Relaxed structures: PtPd3Ge2Si2

Shear strain was applied to PtPd3Ge2Si2 between [010] and [001]. The strain is the decrease of the right angle between them, in hundredths of a radian. Indices refer to the conventional cell of the ordered crystal (Pm). Only the atoms relaxed in the strained cells.

PtPd3Ge2Si2 (Pm), relaxed in optB88-vdW (VASP):
{"group": "Pm", "cell": {"a": 5.758, "b": 3.616, "c": 6.207, "beta": 90.26}, "sites": [["Ge", "1b", 0.3158, 0.5, 0.082], ["Ge", "1b", 0.8162, 0.5, 0.4178], ["Pd", "1a", 0.4972, 0, 0.3182], ["Pd", "1b", 0.4984, 0.5, 0.699], ["Pd", "1b", 0.999, 0.5, 0.7992], ["Pt", "1a", 0.9967, 0, 0.1851], ["Si", "1a", 0.1872, 0, 0.5804], ["Si", "1a", 0.6894, 0, 0.9184]]}

PtPd3Ge2Si2 (Pm), +2.25% shear strain between [010] and [001], relaxed in r2SCAN (VASP):
8
Lattice="-0.0002 -0.0188 5.6738 -3.5695 -0.0404 0 -0.0688 -6.1515 0.0001" pbc="T T T"
Si -3.583 -2.644 1.041
Ge -1.825 -5.689 1.806
Pd -3.612 -4.254 2.828
Pd -1.817 -1.892 2.826
Si -0.025 -0.491 3.887
Ge -1.845 -3.604 4.652
Pt -0.058 -5.023 5.665
Pd -1.791 -1.263 5.664

PtPd3Ge2Si2 (Pm), +2.25% shear strain between [010] and [001], relaxed in PBEsol (GPAW):
8
Lattice="-0.0002 -0.0182 5.6405 -3.5588 -0.0401 0 -0.0686 -6.1056 -0.0004" pbc="T T T"
Pt -0.057 -4.973 0.005
Si -3.573 -2.608 1.036
Ge -1.82 -5.64 1.805
Pd -3.602 -4.219 2.827
Pd -1.81 -1.896 2.79
Si -0.024 -0.506 3.86
Ge -1.839 -3.58 4.624
Pd -1.785 -1.234 5.614

PtPd3Ge2Si2 (Pm), +2.25% shear strain between [010] and [001], relaxed in optB88-vdW (VASP):
8
Lattice="-0.0002 -0.0223 5.7589 -3.6155 -0.0407 0 -0.0697 -6.2074 0.0038" pbc="T T T"
Si -3.629 -2.65 1.08
Ge -1.848 -5.726 1.821
Pd -3.659 -4.286 2.866
Pd -1.841 -1.9 2.871
Si -0.026 -0.521 3.971
Ge -1.868 -3.652 4.702
Pt -0.058 -5.079 5.743
Pd -1.814 -1.289 5.754

PtPd3Ge2Si2 (Pm), +4.5% shear strain between [010] and [001], relaxed in r2SCAN (VASP):
8
Lattice="-0.0004 -0.0188 5.6738 -3.5695 -0.0807 0 -0.1377 -6.1515 0.0001" pbc="T T T"
Si -3.597 -2.685 1.043
Ge -1.863 -5.709 1.804
Pd -3.653 -4.295 2.829
Pd -1.849 -1.912 2.825
Si -0.05 -0.492 3.889
Ge -1.905 -3.624 4.651
Pt -0.116 -5.022 5.665
Pd -1.797 -1.284 5.664

PtPd3Ge2Si2 (Pm), +4.5% shear strain between [010] and [001], relaxed in PBEsol (GPAW):
8
Lattice="-0.0004 -0.0182 5.6405 -3.5588 -0.0801 0 -0.1373 -6.1056 -0.0004" pbc="T T T"
Pt -0.114 -4.971 0.005
Si -3.587 -2.648 1.037
Ge -1.861 -5.661 1.804
Pd -3.645 -4.26 2.827
Pd -1.842 -1.916 2.789
Si -0.048 -0.505 3.862
Ge -1.898 -3.599 4.623
Pd -1.792 -1.255 5.613

PtPd3Ge2Si2 (Pm), +4.5% shear strain between [010] and [001], relaxed in optB88-vdW (VASP):
8
Lattice="-0.0004 -0.0223 5.7589 -3.6155 -0.0815 0.0001 -0.1395 -6.2074 0.0038" pbc="T T T"
Si -3.643 -2.691 1.082
Ge -1.888 -5.747 1.821
Pd -3.702 -4.327 2.866
Pd -1.873 -1.92 2.87
Si -0.051 -0.521 3.973
Ge -1.929 -3.672 4.701
Pt -0.116 -5.078 5.743
Pd -1.821 -1.31 5.753

PtPd3Ge2Si2 (Pm), +6.75% shear strain between [010] and [001], relaxed in r2SCAN (VASP):
8
Lattice="-0.0006 -0.0188 5.6738 -3.5695 -0.1211 0 -0.2065 -6.1515 0.0001" pbc="T T T"
Si -3.61 -2.725 1.046
Ge -1.903 -5.73 1.802
Pd -3.696 -4.338 2.829
Pd -1.88 -1.931 2.824
Si -0.074 -0.492 3.892
Ge -1.966 -3.643 4.649
Pt -0.173 -5.02 5.665
Pd -1.805 -1.306 5.663

PtPd3Ge2Si2 (Pm), +6.75% shear strain between [010] and [001], relaxed in PBEsol (GPAW):
8
Lattice="-0.0006 -0.0182 5.6405 -3.5588 -0.1202 0 -0.2059 -6.1056 -0.0004" pbc="T T T"
Pt -0.171 -4.969 0.005
Si -3.601 -2.689 1.041
Ge -1.901 -5.681 1.801
Pd -3.688 -4.303 2.827
Pd -1.872 -1.935 2.788
Si -0.072 -0.505 3.865
Ge -1.958 -3.618 4.621
Pd -1.799 -1.276 5.612

PtPd3Ge2Si2 (Pm), +6.75% shear strain between [010] and [001], relaxed in optB88-vdW (VASP):
8
Lattice="-0.0006 -0.0223 5.7589 -3.6155 -0.1222 0.0001 -0.2092 -6.2074 0.0038" pbc="T T T"
Si -3.657 -2.733 1.085
Ge -1.927 -5.768 1.818
Pd -3.746 -4.37 2.866
Pd -1.904 -1.94 2.869
Si -0.075 -0.52 3.976
Ge -1.99 -3.692 4.699
Pt -0.172 -5.075 5.743
Pd -1.829 -1.333 5.753
